Relaxed structures: Nb3WS8

One point defect at a time was put into Nb3WS8: S vacancy (site 7 of 8); B interstitial. The perfect cell has 36 atoms. Its lattice was held, and the atoms relaxed.

A neutral S vacancy (site 7 of 8) in Nb3WS8 (Cm), 36-atom cell, relaxed in rVV10:
35
Lattice="-4.9985 -2.8859 -0.0055 4.9978 -2.8847 0.0027 1.6862 0.9735 24.429" pbc="T T T"
S -3.334 -1.925 1.566
S -0.002 -1.924 1.569
S 3.331 -1.924 1.572
S 0.007 -3.843 4.5
S -1.659 -0.958 4.5
S 1.673 -0.957 4.502
Nb -3.326 -1.92 6.085
Nb 0.006 -1.92 6.087
Nb 3.338 -1.919 6.09
S 0.004 -3.849 7.678
S -1.657 -0.957 7.678
S 1.667 -0.956 7.681
S -1.657 -2.882 10.541
S 1.674 -2.879 10.544
S 0.006 0.004 11.211
Nb 0.01 -3.612 12.198
Nb -1.86 -1.074 12.198
Nb 1.875 -1.07 12.201
S -1.657 -2.881 13.854
S 1.674 -2.879 13.857
S -3.318 -1.916 16.778
S 0.016 -1.911 16.781
S 3.351 -1.915 16.784
W -1.651 -2.877 18.323
W 1.681 -2.876 18.325
W 0.015 0.009 18.33
S -3.318 -1.915 19.865
S 0.014 -1.917 19.867
S 3.345 -1.915 19.87
S 0.02 -3.835 22.817
S -1.645 -0.95 22.817
S 1.687 -0.949 22.819
Nb -3.312 -1.912 24.409
Nb 0.02 -1.912 24.411
Nb 3.352 -1.912 24.414

A neutral B interstitial in Nb3WS8 (Cm), 36-atom cell, relaxed in rVV10:
37
Lattice="-4.9985 -2.8859 -0.0055 4.9978 -2.8847 0.0027 1.6862 0.9735 24.429" pbc="T T T"
S -3.335 -1.977 1.558
S -0.003 -1.977 1.561
S 3.329 -1.977 1.564
S 0.008 -3.894 4.435
S -1.658 -1.009 4.435
S 1.674 -1.009 4.437
Nb -3.325 -1.972 6.019
Nb 0.007 -1.971 6.022
Nb 3.339 -1.971 6.025
S 0.006 -3.895 7.609
S -1.66 -1.011 7.609
S 1.672 -1.01 7.611
S -1.655 -2.968 10.481
S 1.708 -2.912 10.484
S -0.021 -0.027 10.484
Nb 0.065 -3.861 12.062
Nb -1.657 -1.073 12.062
Nb 1.62 -0.976 12.064
B 3.34 -1.97 13.487
S -1.658 -2.985 13.836
S 1.72 -2.906 13.839
S 4.96 -2.906 13.842
S -3.316 -1.967 16.852
S 0.016 -1.966 16.855
S 3.348 -1.966 16.869
W -1.652 -2.926 18.399
W 1.678 -2.93 18.402
W 0.017 -0.045 18.402
S -3.319 -1.968 19.941
S 0.013 -1.968 19.944
S 3.345 -1.967 19.946
S 0.019 -3.888 22.813
S -1.646 -1.003 22.813
S 1.686 -1.002 22.816
Nb 0.018 -1.965 24.407
Nb 3.351 -1.964 24.41
Nb 1.685 0.921 24.41
